Orthorhombic PbSi5C2 from first principles

This crystal was derived from SnSi5C2 (Amm2; itself made from Si by substitution) by replacing Sn by Pb.

We optimised the atoms and lattice with plane-wave r2SCAN in our DFT code, keeping the symmetry. For comparison we relaxed it with the hybrid HSE06 (our DFT code) and PBEsol (our DFT code).

Computing times, on virtual CPUs of a shared AMD EPYC server
Method | k-points | One run
r2SCAN (our DFT code) | 13×7×7 | 85 s on 1 CPU
r2SCAN (VASP) | 13×7×7 | not given
PBEsol (our DFT code) | 13×7×7 | 57 s on 1 CPU
rSCAN (VASP) | 13×7×7 | not given
mBEEF (VASP) | 13×7×7 | not given
HSE06 (our DFT code) | 11×6×6 | 82 s on 4 CPUs
One run is the wall time to compute the 8-atom cell from scratch, at fixed geometry with those k-points, plus any analysis of its bands, orbitals and charges, which differs between methods.

A machine-learned potential finds that this structure, once disturbed, distorts and gains at least 30 meV per atom. The formation energy's elemental references include diamond-cubic C. HSE06 tends to make a metal's bands too wide and its moments too large, so a GGA is often nearer to measurement. The density of states is a broadened average over interpolated bands, and can be 20% or more from the value at the Fermi level itself.

Property | Method and value
Formation energy (eV/atom) | r2SCAN gives 0.459, HSE06 gives 0.514, PBEsol gives 0.442
Volume per atom (Å³) | r2SCAN gives 16.54, HSE06 gives 16.36, PBEsol gives 16.36
Bulk modulus (GPa) | HSE06 gives 104, PBEsol gives 103
Density of states at E_F (states/eV per atom) | r2SCAN gives 0.20, HSE06 gives 0.15, PBEsol gives 0.21
Highest phonon at Γ (cm⁻¹) | r2SCAN gives 737, HSE06 gives 767, PBEsol gives 748

It has no band gap in r2SCAN, and the states at the Fermi level are mainly C p and Si p. It has none in HSE06 either.

At 0 K, r2SCAN finds no imaginary vibration at the zone centre, though the machine-learned potential PET-OMAD-S finds it unstable, with imaginary vibration in a supercell of 16 atoms (down to 156i cm⁻¹). In r2SCAN it is unstable against its elements.

The crystal is orthorhombic (Amm2). Its primitive cell in POSCAR format:
PbSi5C2
1.0
3.1781 0 0
0 3.942 5.2814
0 -3.942 5.2814
C Si Pb
2 5 1
Direct
0.5 0.3076 0.7021
0.5 0.7021 0.3076
0.5 0.4021 0.4021
0 0.2248 0.2248
0 0.372 0.8283
0 0.8283 0.372
0 0.7312 0.7312
0.5 0.9319 0.9319